Relaxed structures: WRuNi2

One point defect at a time was put into WRuNi2: Ni-on-Ru antisite; W vacancy; H interstitial. The perfect cell has 32 atoms. Its lattice was held, and the atoms relaxed.

A neutral Ni-on-Ru antisite in WRuNi2 (P4/mmm), 32-atom cell, relaxed in r2SCAN:
{"group": "I4/mmm", "cell": {"a": 10.278, "c": 7.565}, "sites": [["Ni", "2a", 0, 0, 0], ["Ni", "16k", 0.1256, 0.3744, 0.25], ["Ni", "16m", 0.124, 0.124, 0.245], ["Ru", "2b", 0, 0, 0.5], ["Ru", "4c", 0, 0.5, 0], ["Ru", "8h", 0.2493, 0.2493, 0.5], ["W", "8i", 0, 0.2489, 0], ["W", "8j", 0, 0.25, 0.5]]}

A neutral Ni-on-Ru antisite in WRuNi2 (P4/mmm), 32-atom cell, relaxed in PBEsol:
{"group": "I4/mmm", "cell": {"a": 10.252, "c": 7.529}, "sites": [["Ni", "2a", 0, 0, 0], ["Ni", "16k", 0.1256, 0.3744, 0.25], ["Ni", "16m", 0.1241, 0.1241, 0.2454], ["Ru", "2b", 0, 0, 0.5], ["Ru", "4c", 0, 0.5, 0], ["Ru", "8h", 0.2494, 0.2494, 0.5], ["W", "8i", 0, 0.249, 0], ["W", "8j", 0, 0.2498, 0.5]]}

A neutral W vacancy in WRuNi2 (P4/mmm), 32-atom cell, relaxed in r2SCAN:
{"group": "I4/mmm", "cell": {"a": 10.278, "c": 7.565}, "sites": [["Ni", "16k", 0.1249, 0.3751, 0.25], ["Ni", "16m", 0.1257, 0.1257, 0.2519], ["Ru", "8i", 0, 0.2444, 0], ["Ru", "8j", 0, 0.2504, 0.5], ["W", "2b", 0, 0, 0.5], ["W", "4c", 0, 0.5, 0], ["W", "8h", 0.249, 0.249, 0]]}

A neutral W vacancy in WRuNi2 (P4/mmm), 32-atom cell, relaxed in PBEsol:
{"group": "I4/mmm", "cell": {"a": 10.252, "c": 7.529}, "sites": [["Ni", "16k", 0.1248, 0.3752, 0.25], ["Ni", "16m", 0.1257, 0.1257, 0.252], ["Ru", "8i", 0, 0.2439, 0], ["Ru", "8j", 0, 0.2504, 0.5], ["W", "2b", 0, 0, 0.5], ["W", "4c", 0, 0.5, 0], ["W", "8h", 0.249, 0.249, 0]]}

A neutral H interstitial in WRuNi2 (P4/mmm), 32-atom cell, relaxed in r2SCAN:
{"group": "I4/mmm", "cell": {"a": 10.278, "c": 7.565}, "sites": [["H", "2a", 0, 0, 0], ["Ni", "8h", 0.1255, 0.1255, 0.5], ["Ni", "8h", 0.1267, 0.1267, 0], ["Ni", "16l", 0.1246, 0.3745, 0], ["Ru", "4d", 0, 0.5, 0.25], ["Ru", "4e", 0, 0, 0.2536], ["Ru", "8f", 0.25, 0.25, 0.25], ["W", "16n", 0, 0.2513, 0.2523]]}

A neutral H interstitial in WRuNi2 (P4/mmm), 32-atom cell, relaxed in PBEsol:
{"group": "I4/mmm", "cell": {"a": 10.252, "c": 7.529}, "sites": [["H", "2b", 0, 0, 0.5], ["Ni", "8h", 0.1256, 0.1256, 0], ["Ni", "8h", 0.1268, 0.1268, 0.5], ["Ni", "16l", 0.1247, 0.3745, 0.5], ["Ru", "4d", 0, 0.5, 0.25], ["Ru", "4e", 0, 0, 0.246], ["Ru", "8f", 0.25, 0.25, 0.25], ["W", "16n", 0, 0.2512, 0.2479]]}
